Crystal record: MgTiNi2 (Fm-3m)

This crystal was modelled from MgZrNi2 (Fm-3m) by replacing Zr by Ti.

Method
Our DFT code relaxed the cell in r2SCAN, with our DFT code's soft PAW datasets, plane waves to 500 eV, Gaussian smearing of 0.1 eV. A copy was also relaxed with the hybrid HSE06 (our DFT code).

Computing times, on virtual CPUs of a shared AMD EPYC server
Method | k-points | One run
r2SCAN (our DFT code) | 11×11×11 | 19 s on 1 CPU
r2SCAN-L (VASP) | 11×11×11 | not given
SCAN (VASP) | 11×11×11 | not given
HSE06 (our DFT code) | 9×9×9 | 25 s on 4 CPUs
One run is the wall time to compute the 4-atom cell from scratch, at fixed geometry with those k-points, plus any analysis of its bands, orbitals and charges, which differs between methods.

The properties listed below are for a state with no moment on Ni. The plasma energy is the unscreened one, from the bands' slopes on the Fermi surface, which was sampled on a fine grid of its own, and not on the k-mesh. It is not the plasmon's energy, which is shifted by transitions between bands. Among metals that have been measured, Drude fits to optical data mostly come within 10% of such values for simple and noble metals. They are up to about 40% lower for transition metals and their compounds, and lower still for strongly correlated ones. The resistivity is only the part that phonons cause in a perfect, ordered crystal, by the Boltzmann equation with harmonic phonons and no thermal expansion. ABINIT's is scaled to our DFT code's PBEsol plasma energy. In tests, half of 74 compounds measured 1.1 to 2 times r2SCAN's value, or 1.2 to 2.1 times PBEsol's, in part from their defects. A quarter measured more, carbides often several times as much, and a few about a third less than was computed. HSE06 tends to make a metal's bands too wide and its moments too large, so a GGA is often nearer to measurement.

Structure
The crystal is cubic (Fm-3m). Its primitive cell in JSON:
{"lattice_angstrom": [[0.0, 2.9857, 2.9857], [2.9857, 0.0, 2.9857], [2.9857, 2.9857, 0.0]], "species": ["Mg", "Ni", "Ni", "Ti"], "fractional": [[0.0, 0.0, 0.0], [0.25, 0.25, 0.25], [0.75, 0.75, 0.75], [0.5, 0.5, 0.5]]}

Properties
Method | Formation energy (eV/atom) | Volume per atom (Å³) | Resistivity from phonons at 300 K (mean over directions), in μΩ cm | Drude plasma energy (mean over directions), in eV
r2SCAN | −0.272 | 13.31 | 17.9 | 5.13
HSE06 | −0.251 | 13.29 | n/a | n/a

It has no band gap in r2SCAN, and the states at the Fermi level are mainly Ni d and Ti d. It has none in HSE06 either. In ABINIT, PBEsol gives a resistivity from phonons at 300 K (mean over directions) of 20.5 μΩ cm (while in our DFT code it gives 18.2 μΩ cm). The force field EAM disagrees on the volume per atom, giving 15.61 Å³.

Stability
At 0 K, r2SCAN finds no imaginary vibration in a supercell of 256 atoms.